Relaxed structures: TiGa

In TiGa, every Ga atom was replaced by Al or In. Each began in the structure of TiGa, and the atoms and the lattice relaxed within its symmetry.

TiGa (P4/mmm), relaxed in r2SCAN (VASP):
{"group": "P4/mmm", "cell": {"a": 2.799, "c": 3.941}, "sites": [["Ga", "1a", 0, 0, 0], ["Ti", "1d", 0.5, 0.5, 0.5]]}

TiGa (P4/mmm), relaxed in WC (GPAW):
{"group": "P4/mmm", "cell": {"a": 2.79, "c": 3.913}, "sites": [["Ga", "1a", 0, 0, 0], ["Ti", "1d", 0.5, 0.5, 0.5]]}

TiGa (P4/mmm), relaxed in rSCAN (GPAW):
{"group": "P4/mmm", "cell": {"a": 2.798, "c": 3.936}, "sites": [["Ga", "1a", 0, 0, 0], ["Ti", "1d", 0.5, 0.5, 0.5]]}

TiIn (P4/mmm), relaxed in WC (GPAW):
{"group": "P4/mmm", "cell": {"a": 2.959, "c": 4.199}, "sites": [["In", "1a", 0, 0, 0], ["Ti", "1d", 0.5, 0.5, 0.5]]}

TiIn (P4/mmm), relaxed in rSCAN (GPAW):
{"group": "P4/mmm", "cell": {"a": 2.974, "c": 4.253}, "sites": [["In", "1a", 0, 0, 0], ["Ti", "1d", 0.5, 0.5, 0.5]]}

TiAl (P4/mmm), held on the lattice of TiGa, relaxed in r2SCAN (VASP):
{"group": "P4/mmm", "cell": {"a": 2.799, "c": 3.941}, "sites": [["Al", "1a", 0, 0, 0], ["Ti", "1d", 0.5, 0.5, 0.5]]}

TiAl (P4/mmm), held on the lattice of TiGa, relaxed in PBEsol (VASP):
{"group": "P4/mmm", "cell": {"a": 2.778, "c": 3.908}, "sites": [["Al", "1a", 0, 0, 0], ["Ti", "1d", 0.5, 0.5, 0.5]]}

TiAl (P4/mmm), held on the lattice of TiGa, relaxed in rSCAN (GPAW):
{"group": "P4/mmm", "cell": {"a": 2.798, "c": 3.937}, "sites": [["Al", "1a", 0, 0, 0], ["Ti", "1d", 0.5, 0.5, 0.5]]}

TiAl (P4/mmm), held on the lattice of TiGa, relaxed in WC (SIESTA):
{"group": "P4/mmm", "cell": {"a": 2.792, "c": 3.922}, "sites": [["Al", "1a", 0, 0, 0], ["Ti", "1d", 0.5, 0.5, 0.5]]}
